Crystal record: Co2Zn2Ni3 (R3m)

Co2Zn2Ni3 was derived from Co2Pd2Ni3 (R3m; itself made from Co by substitution) by replacing Pd by Zn.

We optimised the atoms and lattice with plane-wave PBEsol in VASP, keeping the symmetry. For comparison we relaxed it with the machine-learned potential SevenNet-l3i5.

Computing times, on virtual CPUs of a shared AMD EPYC server
Method | k-points | One run
PBEsol (VASP) | 15×15×15 | not given
SevenNet-l3i5 | n/a | under 1 s on 1 CPU
PBEsol+DMFT (w2dynamics) | 16×16×16 | 16 min on 16 CPUs
One run is the wall time to compute the 7-atom cell from scratch, at fixed geometry with those k-points, plus any analysis of its bands, orbitals and charges, which differs between methods. DMFT's k-points and times are for primitive cells, which can have fewer atoms, and one run covers its bands and all the iterations of its loop.

The density of states is a broadened average over interpolated bands, and can be 20% or more from the value at the Fermi level itself. The spins were started parallel, and another order may lie lower.

{"space_group": "R3m (No. 160, hexagonal axes)", "abc_angstrom": [2.504, 2.504, 43.254], "angles": [90, 90, 120], "sites": [["Co", "3a", 0, 0, 0.1471], ["Co", "3a", 0, 0, 0.5717], ["Ni", "3a", 0, 0, 0.9963], ["Ni", "3a", 0, 0, 0.8589], ["Ni", "3a", 0, 0, 0.2837], ["Zn", "3a", 0, 0, 0.7104], ["Zn", "3a", 0, 0, 0.4319]]}

Property | PBEsol | SevenNet-l3i5
Formation energy (eV/atom) | 0.017 | −0.019
Spin moment per atom (μB) | 0.69 | n/a
Volume per atom (Å³) | 11.19 | 11.69
Bulk modulus (GPa) | n/a | 149
Density of states at E_F (states/eV per atom) | 0.98 | n/a

It has no band gap in PBEsol, and the states at the Fermi level are mainly Ni d and Co d. In Quantum ESPRESSO, PBEsol converged to another spin state. Dynamical mean-field theory (PBEsol+DMFT in w2dynamics; U = 7.3 eV and J = 0.88 eV on Co d; U = 8.5 eV and J = 0.93 eV on Ni d) describes the paramagnet at 600 K. Such results depend on U and J. The paramagnet is a metal whose quasiparticles are damped, so its mass enhancement is rough. It has a mass enhancement of 2.3 and unscreened d moments of up to 1.1 μB.

At 0 K, SevenNet-l3i5 finds no imaginary vibration at the zone centre.